Relaxed structures: ZnS

In ZnS, a fraction x of the Zn atoms was replaced by Cd. Every composition used one cell of 8 atoms with 4 of these sites, and the atoms and the lattice relaxed.

Zn3CdS4 (P-43m), relaxed in r2SCAN+D4:
{"group": "P-43m", "cell": {"a": 5.49}, "sites": [["Cd", "1a", 0, 0, 0], ["S", "4e", 0.2626, 0.2626, 0.7374], ["Zn", "3c", 0, 0.5, 0.5]]}

ZnCdS2 (P-4m2), relaxed in r2SCAN+D4:
{"group": "P-4m2", "cell": {"a": 3.939, "c": 5.687}, "sites": [["Cd", "1c", 0.5, 0.5, 0.5], ["S", "2g", 0, 0.5, 0.224], ["Zn", "1a", 0, 0, 0]]}

ZnCd3S4 (P-43m), relaxed in r2SCAN+D4:
{"group": "P-43m", "cell": {"a": 5.731}, "sites": [["Cd", "3d", 0, 0, 0.5], ["S", "4e", 0.2636, 0.2636, 0.2636], ["Zn", "1b", 0.5, 0.5, 0.5]]}
